Relaxed structures: Cd2AsCl

In Cd2AsCl, every As atom was replaced by P, Sb or Bi. Each began in the structure of Cd2AsCl, and the atoms and the lattice relaxed within its symmetry.

Cd2PCl (R-3m), unstable to distortion according to a learned potential, relaxed in PBE (VASP):
{"group": "R-3m", "cell": {"a": 4.047, "c": 19.57}, "sites": [["Cd", "6c", 0, 0, 0.2666], ["Cl", "3b", 0, 0, 0.5], ["P", "3a", 0, 0, 0]]}

Cd2SbCl (R-3m), held on the lattice of Cd2AsCl, relaxed in PBE (VASP):
{"group": "R-3m", "cell": {"a": 4.143, "c": 19.881}, "sites": [["Cd", "6c", 0, 0, 0.2542], ["Cl", "3b", 0, 0, 0.5], ["Sb", "3a", 0, 0, 0]]}
